Crystal record: Tb2CoSi2 (C2/m)

The starting structure is Materials Project mp-1205642.

Method
VASP relaxed the atoms and the lattice in PBE, with PBE PAW potentials (Si, Co, Tb_3), a 520 eV cutoff, Gaussian smearing of 0.1 eV and 7×7×3 k-points along the computed cell's own vectors. The spins are collinear and spin–orbit coupling is left out, so no moment has an orbital part. An atom's moment is the part within a sphere round it, so the atoms' moments needn't add up to the cell's. In a test, a search of spin orders like the one below ended with antiparallel spins for three in four known antiferromagnets, and with parallel ones for seven in eight ferromagnets.

Computing times, on virtual CPUs of a shared server
Method | k-points | Work | Runs | Total CPU time
PBE (VASP) | 7×7×3 | 1 cell of 10 atoms, relaxed | 6 | 4.3 h
A total includes any relaxation, mostly from another method's geometry, and further runs for band edges, spin states, other properties or references, whose cells and meshes can differ.

The 4f electrons of Tb are frozen in the core, as in Tb³⁺, so no computed moment includes theirs. By Hund's rules the free ion has 9 μB, from spin and orbit together, and a crystal's field can lower that. The PBE formation energy is against the pure elements, each relaxed by the same method, and has no fitted corrections. In a test on known compounds, such values lay typically 0.05 eV per atom from measured enthalpies, and over 0.18 in one case of ten. It doesn't show whether the crystal is stable against other compounds.

Structure
The crystal is monoclinic, C2/m (No. 12), with a = 10.517 Å, b = 4.143 Å, c = 10.032 Å, β = 119.4°. These and the sites are of the conventional cell, and the computed one has 10 atoms.

Element | Site | Position | Spin moment in PBE, without the 4f electrons of Tb (μB)
Si | 4i | 0.3456, 0, 0.4327 | 0.00
Si | 4i | 0.4960, 0, 0.1268 | 0.00
Co | 4i | 0.2734, 0, 0.6201 | 0.00
Tb | 4i | 0.0014, 0, 0.6717 | 0.00
Tb | 4i | 0.1862, 0, 0.1052 | 0.00

Results
Property | Method and value
Net spin moment of the 10-atom cell, without the 4f electrons of Tb | PBE gives 0.00 μB
Formation energy | PBE gives −0.749 eV/atom
Volume | PBE gives 19.03 Å³ per atom

In PBE the state given has no atom with a moment of 0.1 μB or more, and no gap or one of under 0.1 eV. Its spins started with sizes of 2.5 μB on Co. The crystal was first relaxed from a start with parallel spins, and two other patterns of signs were then tried at that geometry. The first state is the one given. The nearest other had no atom with a moment of 0.1 μB or more, with a net moment of 0.00 μB for this cell, and lay 2 meV per atom of Co above it. So small a difference leaves the true order open. The relaxation kept the symmetry of the atoms and their starting spins. Any distortions of under 0.02 Å were then averaged out.